Relaxed structures: La3Ge7

In La3Ge7, every Ge atom was replaced by Si, Sn or Pb. Each began in the structure of La3Ge7, and the atoms and the lattice relaxed within its symmetry.

La3Sn7 (Cmmm), relaxed in PBEsol:
{"group": "Cmmm", "cell": {"a": 4.571, "b": 25.721, "c": 4.661}, "sites": [["La", "2a", 0, 0, 0], ["La", "4i", 0, 0.1851, 0], ["Sn", "2c", 0, 0.5, 0.5], ["Sn", "4i", 0, 0.4055, 0], ["Sn", "4j", 0, 0.0955, 0.5], ["Sn", "4j", 0, 0.2896, 0.5]]}

La3Si7 (Cmmm), held on the lattice of La3Ge7, relaxed in PBEsol:
{"group": "Cmmm", "cell": {"a": 4.159, "b": 25.187, "c": 4.308}, "sites": [["La", "2a", 0, 0, 0], ["La", "4i", 0, 0.1767, 0], ["Si", "2c", 0, 0.5, 0.5], ["Si", "4i", 0, 0.4134, 0], ["Si", "4j", 0, 0.0864, 0.5], ["Si", "4j", 0, 0.2767, 0.5]]}
